Relaxed structures: ZnV2O6

In ZnV2O6, a fraction x of the V atoms was replaced by Ta. Every composition used one cell of 9 atoms with 2 of these sites, and the atoms and the lattice relaxed.

ZnTaVO6 (Cm), relaxed in PBEsol (GPAW):
{"group": "Cm", "cell": {"a": 9.531, "b": 3.679, "c": 6.472, "beta": 113.33}, "sites": [["O", "2a", 0.0168, 0, 0.7228], ["O", "2a", 0.1734, 0.5, 0.1086], ["O", "2a", 0.1929, 0.5, 0.5537], ["O", "2a", 0.3082, 0, 0.4262], ["O", "2a", 0.3523, 0, 0.9082], ["O", "2a", 0.4803, 0.5, 0.296], ["Ta", "2a", 0.1823, 0, 0.641], ["V", "2a", 0.3161, 0.5, 0.3515], ["Zn", "2a", 0.4777, 0.5, 0.9919]]}

ZnTa2O6 (C2/m), unstable to distortion according to a learned potential, relaxed in r2SCAN (VASP):
{"group": "C2/m", "cell": {"a": 9.833, "b": 3.785, "c": 6.516, "beta": 114.32}, "sites": [["O", "4i", 0.0118, 0, 0.7084], ["O", "4i", 0.1551, 0.5, 0.0891], ["O", "4i", 0.1967, 0.5, 0.569], ["Ta", "4i", 0.1822, 0, 0.6459], ["Zn", "2a", 0, 0, 0]]}
